Relaxed structures: Fe2InO

In Fe2InO, every In atom was replaced by Sc or Y. Each began in the structure of Fe2InO, and the atoms and the lattice relaxed within its symmetry.

Fe2InO (I41/amd), spin-polarized, not the ground state, unstable to distortion according to a learned potential, relaxed in BEEF-vdW (VASP):
{"group": "I4_1/amd", "origin": 2, "cell": {"a": 4.893, "c": 11.412}, "sites": [["Fe", "8d", 0, 0, 0.5], ["In", "4a", 0, 0.25, 0.875], ["O", "4b", 0, 0.25, 0.375]]}

Fe2InO (I41/amd), spin-polarized, not the ground state, unstable to distortion according to a learned potential, relaxed in r2SCAN (VASP):
{"group": "I4_1/amd", "origin": 2, "cell": {"a": 4.902, "c": 11.184}, "sites": [["Fe", "8d", 0, 0, 0.5], ["In", "4a", 0, 0.25, 0.875], ["O", "4b", 0, 0.25, 0.375]]}

Fe2ScO (I41/amd), held on the lattice of Fe2InO, spin-polarized, relaxed in PBEsol (VASP):
{"group": "I4_1/amd", "origin": 2, "cell": {"a": 4.648, "c": 11.305}, "sites": [["Fe", "8d", 0, 0, 0.5], ["O", "4b", 0, 0.25, 0.375], ["Sc", "4a", 0, 0.25, 0.875]]}

Fe2ScO (I41/amd), held on the lattice of Fe2InO, spin-polarized, relaxed in BEEF-vdW (VASP):
{"group": "I4_1/amd", "origin": 2, "cell": {"a": 4.893, "c": 11.412}, "sites": [["Fe", "8d", 0, 0, 0.5], ["O", "4b", 0, 0.25, 0.375], ["Sc", "4a", 0, 0.25, 0.875]]}

Fe2ScO (started in I41/amd), held on the lattice of Fe2InO, spin-polarized, relaxed in r2SCAN (VASP):
{"group": "Imma", "cell": {"a": 4.901, "b": 4.904, "c": 11.185}, "sites": [["Fe", "4b", 0, 0, 0.5], ["Fe", "4c", 0.25, 0.25, 0.25], ["O", "4e", 0, 0.25, 0.375], ["Sc", "4e", 0, 0.25, 0.875]]}
